Relaxed structures: LiSrBi

In LiSrBi, one Sr atom in 8 was replaced by Na, Ca or Ba. All runs used one cell of 24 atoms, in which the atoms and the lattice relaxed.

LiSrBi (Pnma), relaxed in r2SCAN (our DFT code):
{"group": "Pnma", "cell": {"a": 8.192, "b": 4.912, "c": 8.661}, "sites": [["Bi", "4c", 0.2244, 0.75, 0.9057], ["Li", "4c", 0.158, 0.25, 0.0744], ["Sr", "4c", 0.0047, 0.25, 0.7071]]}

LiSrBi (Pnma), relaxed in PBEsol (our DFT code):
{"group": "Pnma", "cell": {"a": 8.081, "b": 4.875, "c": 8.547}, "sites": [["Bi", "4c", 0.2226, 0.25, 0.9056], ["Li", "4c", 0.159, 0.75, 0.0755], ["Sr", "4c", 0.0037, 0.75, 0.7068]]}

LiSrBi (Pnma), relaxed in BEEF-vdW (VASP):
{"group": "Pnma", "cell": {"a": 8.27, "b": 4.958, "c": 8.739}, "sites": [["Bi", "4c", 0.2231, 0.75, 0.9052], ["Li", "4c", 0.1575, 0.25, 0.074], ["Sr", "4c", 0.0044, 0.25, 0.7062]]}

LiSrBi (Pnma), relaxed in r2SCAN+D3(BJ) (our DFT code):
{"group": "Pnma", "cell": {"a": 8.122, "b": 4.881, "c": 8.563}, "sites": [["Bi", "4c", 0.2238, 0.75, 0.9063], ["Li", "4c", 0.1587, 0.25, 0.0754], ["Sr", "4c", 0.0035, 0.25, 0.7078]]}

Na substituting for Sr in LiSrBi (Pnma), 1 in 8, relaxed in r2SCAN (our DFT code):
24
Lattice="-8.1058 4.9267 0.013 8.1058 4.9267 -0.013 0.0137 -4.9267 -8.6212" pbc="T T T"
Li -1.349 -1.226 -7.942
Li -1.349 3.689 -7.942
Bi 1.799 -1.224 -7.816
Bi 1.799 3.688 -7.816
Na -3.968 1.232 -6.949
Sr 4.066 1.232 -6.786
Sr -0.02 1.232 -6.116
Sr 0.075 6.158 -6.112
Bi -2.229 -1.242 -5.096
Bi -2.229 3.706 -5.096
Li -5.273 3.566 -5.005
Li 2.833 3.824 -5.018
Li -2.885 1.232 -3.79
Li 5.425 1.232 -3.653
Bi 2.263 1.232 -3.533
Bi 2.215 6.158 -3.431
Sr -0.017 -1.214 -2.484
Sr -0.017 3.677 -2.484
Sr -4.077 3.712 -1.767
Sr 4.029 3.678 -1.78
Bi -1.828 1.232 -0.786
Bi -1.804 6.158 -0.795
Li 1.401 1.232 -0.625
Li 1.302 6.158 -0.633

Na substituting for Sr in LiSrBi (Pnma), 1 in 8, relaxed in PBEsol (our DFT code):
24
Lattice="-7.9963 4.8897 0.0133 7.9963 4.8897 -0.0133 0.014 -4.8897 -8.5134" pbc="T T T"
Li -1.334 -1.218 -7.841
Li -1.334 3.663 -7.841
Bi 1.758 -1.213 -7.718
Bi 1.758 3.658 -7.718
Na -3.929 1.222 -6.85
Sr 4.007 1.222 -6.711
Sr -0.027 1.222 -6.038
Sr 0.066 6.112 -6.033
Bi -2.209 -1.234 -5.034
Bi -2.209 3.679 -5.034
Li 2.778 3.785 -4.956
Li -5.218 3.549 -4.943
Li -2.819 1.222 -3.714
Li 5.356 1.222 -3.604
Bi 2.247 1.222 -3.493
Bi 2.199 6.112 -3.387
Sr -0.008 -1.207 -2.459
Sr -0.008 3.652 -2.459
Sr 3.982 3.647 -1.753
Sr -4.014 3.687 -1.74
Bi -1.787 1.222 -0.786
Bi -1.764 6.112 -0.79
Li 1.383 1.222 -0.63
Li 1.293 6.112 -0.631

Na substituting for Sr in LiSrBi (Pnma), 1 in 8, relaxed in BEEF-vdW (VASP):
24
Lattice="-8.1878 4.9702 0.0159 8.1878 4.9702 -0.0159 0.0168 -4.9702 -8.6972" pbc="T T T"
Li -1.349 -1.243 -8.023
Li -1.349 3.728 -8.023
Bi 1.816 -1.245 -7.875
Bi 1.816 3.73 -7.875
Na -4.011 1.243 -7.018
Sr 4.11 1.243 -6.859
Sr -0.019 1.243 -6.168
Sr 0.067 6.213 -6.151
Bi -2.265 -1.244 -5.151
Bi -2.265 3.729 -5.151
Li 2.882 3.863 -5.053
Li -5.306 3.593 -5.037
Li -2.943 1.243 -3.803
Li 5.469 1.243 -3.708
Bi 2.293 1.243 -3.565
Bi 2.25 6.213 -3.458
Sr -0.016 -1.232 -2.518
Sr -0.016 3.717 -2.518
Sr 4.07 3.697 -1.784
Sr -4.118 3.758 -1.768
Bi -1.839 1.243 -0.802
Bi -1.807 6.213 -0.803
Li 1.374 1.243 -0.629
Li 1.358 6.213 -0.63

Na substituting for Sr in LiSrBi (Pnma), 1 in 8, relaxed in r2SCAN+D3(BJ) (our DFT code):
24
Lattice="-8.0348 4.8921 0.0141 8.0348 4.8921 -0.0141 0.0149 -4.8921 -8.5294" pbc="T T T"
Li -1.337 -1.218 -7.853
Li -1.337 3.664 -7.853
Bi 1.784 -1.219 -7.734
Bi 1.784 3.665 -7.734
Na -3.944 1.223 -6.861
Sr 4.026 1.223 -6.716
Sr -0.025 1.223 -6.054
Sr 0.068 6.115 -6.05
Bi -2.215 -1.231 -5.042
Li -5.229 3.544 -4.955
Bi -2.215 3.677 -5.042
Li 2.805 3.794 -4.969
Li -2.851 1.223 -3.736
Li 5.376 1.223 -3.612
Bi 2.247 1.223 -3.5
Bi 2.202 6.115 -3.402
Sr -0.01 -1.206 -2.457
Sr -0.01 3.652 -2.457
Sr 4.001 3.651 -1.763
Sr -4.034 3.687 -1.749
Bi -1.806 1.223 -0.779
Bi -1.787 6.115 -0.779
Li 1.394 1.223 -0.626
Li 1.293 6.115 -0.631

Ca substituting for Sr in LiSrBi (Pnma), 1 in 8, relaxed in r2SCAN (our DFT code):
24
Lattice="-8.1452 4.8883 0.0074 8.1452 4.8883 -0.0074 0.0079 -4.8883 -8.6443" pbc="T T T"
Li -1.29 -1.228 -7.994
Li -1.29 3.672 -7.994
Bi 1.868 -1.251 -7.811
Bi 1.868 3.695 -7.811
Ca -4.003 1.222 -6.873
Sr 4.117 1.222 -6.858
Sr 0.039 1.222 -6.115
Sr 0.056 6.11 -6.115
Bi -2.261 -1.196 -5.158
Bi -2.261 3.641 -5.158
Li -5.324 3.631 -4.971
Li 2.821 3.701 -4.978
Li -2.837 1.222 -3.709
Li 5.336 1.222 -3.695
Bi 2.252 1.222 -3.518
Bi 2.231 6.11 -3.494
Sr -0.044 -1.21 -2.535
Sr -0.044 3.655 -2.535
Sr -4.113 3.673 -1.771
Sr 4.032 3.659 -1.778
Bi -1.829 1.222 -0.818
Bi -1.848 6.11 -0.774
Li 1.317 1.222 -0.641
Li 1.301 6.11 -0.629

Ca substituting for Sr in LiSrBi (Pnma), 1 in 8, relaxed in PBEsol (our DFT code):
24
Lattice="-8.0366 4.8514 0.0069 8.0366 4.8514 -0.0069 0.0073 -4.8514 -8.5328" pbc="T T T"
Li -1.275 -1.219 -7.885
Li -1.275 3.645 -7.885
Bi 1.826 -1.24 -7.711
Bi 1.826 3.666 -7.711
Ca -3.963 1.213 -6.776
Sr 4.055 1.213 -6.772
Sr 0.03 1.213 -6.034
Sr 0.045 6.064 -6.035
Bi -2.244 -1.188 -5.093
Bi -2.244 3.614 -5.093
Li -5.267 3.608 -4.913
Li 2.769 3.669 -4.92
Li -2.782 1.213 -3.646
Li 5.281 1.213 -3.637
Bi 2.234 1.213 -3.472
Bi 2.216 6.064 -3.453
Sr -0.037 -1.204 -2.506
Sr -0.037 3.629 -2.506
Sr 3.986 3.63 -1.753
Sr -4.051 3.647 -1.746
Bi -1.791 1.213 -0.81
Bi -1.812 6.064 -0.767
Li 1.306 1.213 -0.643
Li 1.29 6.064 -0.629

Ca substituting for Sr in LiSrBi (Pnma), 1 in 8, relaxed in BEEF-vdW (VASP):
24
Lattice="-8.2249 4.9367 0.0067 8.2249 4.9367 -0.0067 0.0072 -4.9367 -8.7156" pbc="T T T"
Li -1.297 -1.248 -8.067
Li -1.297 3.717 -8.067
Bi 1.875 -1.262 -7.874
Bi 1.875 3.73 -7.874
Ca -4.046 1.234 -6.928
Sr 4.153 1.234 -6.918
Sr 0.032 1.234 -6.163
Sr 0.05 6.171 -6.163
Bi -2.294 -1.208 -5.203
Bi -2.294 3.677 -5.203
Li -5.397 3.663 -5.004
Li 2.828 3.742 -5.011
Li -2.887 1.234 -3.739
Li 5.402 1.234 -3.729
Bi 2.287 1.234 -3.547
Bi 2.259 6.171 -3.52
Sr -0.041 -1.217 -2.561
Sr -0.041 3.686 -2.561
Sr -4.147 3.712 -1.781
Sr 4.078 3.693 -1.787
Bi -1.836 1.234 -0.83
Bi -1.853 6.171 -0.784
Li 1.367 1.234 -0.64
Li 1.312 6.171 -0.634

Ca substituting for Sr in LiSrBi (Pnma), 1 in 8, relaxed in r2SCAN+D3(BJ) (our DFT code):
24
Lattice="-8.074 4.8581 0.0063 8.074 4.8581 -0.0063 0.0067 -4.8581 -8.5436" pbc="T T T"
Li -1.285 -1.22 -7.893
Li -1.285 3.649 -7.893
Bi 1.844 -1.243 -7.726
Bi 1.844 3.672 -7.726
Ca -3.983 1.215 -6.78
Sr 4.071 1.215 -6.771
Sr 0.042 6.073 -6.05
Sr 0.029 1.215 -6.05
Bi -2.247 -1.189 -5.092
Bi -2.247 3.618 -5.092
Li -5.287 3.611 -4.922
Li 2.787 3.676 -4.928
Li -2.801 1.215 -3.654
Li 5.298 1.215 -3.641
Bi 2.236 1.215 -3.482
Bi 2.218 6.073 -3.464
Sr -0.034 -1.205 -2.5
Sr -0.034 3.634 -2.5
Sr 4.007 3.636 -1.764
Sr -4.067 3.651 -1.758
Bi -1.808 1.215 -0.803
Bi -1.829 6.073 -0.76
Li 1.313 1.215 -0.643
Li 1.297 6.073 -0.63

Ca substituting for Sr in LiSrBi (Pnma), 1 in 8, relaxed in HSE06 (our DFT code):
24
Lattice="-8.1322 4.8828 0.0069 8.1322 4.8828 -0.0069 0.0073 -4.8828 -8.6178" pbc="T T T"
Li -1.29 -1.227 -7.967
Li -1.29 3.668 -7.967
Bi 1.854 -1.249 -7.789
Bi 1.854 3.69 -7.789
Ca -4.006 1.221 -6.848
Sr 4.105 1.221 -6.838
Sr 0.033 1.221 -6.095
Sr 0.049 6.104 -6.096
Bi -2.266 -1.196 -5.141
Bi -2.266 3.637 -5.141
Li -5.321 3.63 -4.958
Li 2.811 3.694 -4.965
Li -2.825 1.221 -3.691
Li 5.332 1.221 -3.68
Bi 2.256 1.221 -3.507
Bi 2.238 6.104 -3.487
Sr -0.039 -1.21 -2.529
Sr -0.039 3.651 -2.529
Sr -4.101 3.67 -1.764
Sr 4.031 3.654 -1.771
Bi -1.817 1.221 -0.815
Bi -1.836 6.104 -0.774
Li 1.318 1.221 -0.643
Li 1.302 6.104 -0.631

Ba substituting for Sr in LiSrBi (Pnma), 1 in 8, relaxed in r2SCAN (our DFT code):
24
Lattice="-8.2546 4.9371 -0.003 8.2546 4.9371 0.003 -0.0033 -4.9371 -8.6883" pbc="T T T"
Li -1.289 -1.23 -8.051
Li -1.289 3.699 -8.051
Bi 1.813 -1.204 -7.886
Bi 1.813 3.672 -7.886
Ba -4.103 1.234 -6.893
Sr 4.163 1.234 -6.885
Sr 0.043 1.234 -6.139
Sr 0.029 6.171 -6.133
Bi -2.252 -1.262 -5.143
Bi -2.252 3.73 -5.143
Li -5.467 3.726 -4.983
Li 2.787 3.679 -4.98
Li -2.777 1.234 -3.675
Li 5.468 1.234 -3.682
Bi 2.271 1.234 -3.514
Bi 2.282 6.171 -3.515
Sr -0.032 -1.246 -2.541
Sr -0.032 3.714 -2.541
Sr -4.165 3.692 -1.819
Sr 4.089 3.713 -1.816
Bi -1.827 6.171 -0.861
Bi -1.854 1.234 -0.816
Li 1.277 6.171 -0.657
Li 1.264 1.234 -0.648

Ba substituting for Sr in LiSrBi (Pnma), 1 in 8, relaxed in PBEsol (our DFT code):
24
Lattice="-8.1357 4.8991 -0.0031 8.1357 4.8991 0.0031 -0.0033 -4.8991 -8.571" pbc="T T T"
Li -1.285 -1.221 -7.931
Li -1.285 3.67 -7.931
Bi 1.775 -1.197 -7.777
Bi 1.775 3.647 -7.777
Ba -4.05 1.225 -6.807
Sr 4.094 1.225 -6.796
Sr 0.033 1.225 -6.054
Sr 0.023 6.124 -6.048
Bi -2.239 -1.251 -5.076
Bi -2.239 3.701 -5.076
Li -5.387 3.694 -4.927
Li 2.748 3.655 -4.924
Li -2.738 1.225 -3.622
Li 5.386 1.225 -3.624
Bi 2.256 1.225 -3.466
Bi 2.266 6.124 -3.464
Sr -0.023 -1.235 -2.51
Sr -0.023 3.684 -2.51
Sr -4.097 3.663 -1.791
Sr 4.039 3.686 -1.788
Bi -1.811 1.225 -0.806
Bi -1.785 6.124 -0.846
Li 1.269 6.124 -0.657
Li 1.258 1.225 -0.647

Ba substituting for Sr in LiSrBi (Pnma), 1 in 8, relaxed in BEEF-vdW (VASP):
24
Lattice="-8.3329 4.9828 -0.0044 8.3329 4.9828 0.0044 -0.0047 -4.9828 -8.7502" pbc="T T T"
Li -1.319 -1.229 -8.109
Li -1.319 3.72 -8.109
Bi 1.821 -1.216 -7.942
Bi 1.821 3.707 -7.942
Ba -4.148 1.246 -6.94
Sr 4.192 1.246 -6.928
Sr 0.04 1.246 -6.185
Sr 0.023 6.228 -6.181
Bi -2.287 -1.269 -5.181
Bi -2.287 3.76 -5.181
Li -5.546 3.749 -5.011
Li 2.787 3.726 -5.006
Li -2.78 1.246 -3.696
Li 5.547 1.246 -3.716
Bi 2.304 1.246 -3.539
Bi 2.313 6.228 -3.54
Sr -0.031 -1.251 -2.561
Sr -0.031 3.743 -2.561
Sr -4.198 3.728 -1.831
Sr 4.135 3.747 -1.827
Bi -1.837 6.228 -0.867
Bi -1.861 1.246 -0.815
Li 1.306 6.228 -0.684
Li 1.296 1.246 -0.648

Ba substituting for Sr in LiSrBi (Pnma), 1 in 8, relaxed in r2SCAN+D3(BJ) (our DFT code):
24
Lattice="-8.1832 4.9071 -0.0023 8.1832 4.9071 0.0023 -0.0024 -4.9071 -8.5935" pbc="T T T"
Li -1.284 -1.223 -7.955
Li -1.284 3.677 -7.955
Bi 1.793 -1.196 -7.805
Bi 1.793 3.65 -7.805
Ba -4.074 1.227 -6.817
Sr 4.118 1.227 -6.806
Sr 0.032 1.227 -6.076
Sr 0.022 6.134 -6.072
Bi -2.238 -1.254 -5.082
Bi -2.238 3.708 -5.082
Li -5.422 3.702 -4.937
Li 2.761 3.659 -4.934
Li -2.752 1.227 -3.629
Li 5.423 1.227 -3.635
Bi 2.258 1.227 -3.481
Bi 2.267 6.134 -3.479
Sr -0.021 -1.236 -2.509
Sr -0.021 3.69 -2.509
Sr -4.12 3.67 -1.802
Sr 4.064 3.691 -1.8
Bi -1.832 1.227 -0.801
Bi -1.804 6.134 -0.847
Li 1.271 6.134 -0.658
Li 1.259 1.227 -0.649

Ba substituting for Sr in LiSrBi (Pnma), 1 in 8, relaxed in HSE06 (our DFT code):
24
Lattice="-8.2371 4.93 -0.0032 8.2371 4.93 0.0032 -0.0034 -4.93 -8.6628" pbc="T T T"
Li -1.29 -1.228 -8.024
Li -1.29 3.693 -8.024
Bi 1.802 -1.204 -7.862
Bi 1.802 3.669 -7.862
Ba -4.098 1.232 -6.876
Sr 4.149 1.232 -6.867
Sr 0.038 1.232 -6.119
Sr 0.024 6.162 -6.113
Bi -2.259 -1.259 -5.128
Bi -2.259 3.724 -5.128
Li -5.455 3.72 -4.972
Li 2.782 3.675 -4.968
Li -2.772 1.232 -3.664
Li 5.455 1.232 -3.669
Bi 2.276 1.232 -3.504
Bi 2.287 6.162 -3.505
Sr -0.027 -1.243 -2.536
Sr -0.027 3.708 -2.536
Sr -4.151 3.686 -1.812
Sr 4.086 3.709 -1.809
Bi -1.815 6.162 -0.856
Bi -1.84 1.232 -0.813
Li 1.277 6.162 -0.657
Li 1.264 1.232 -0.648
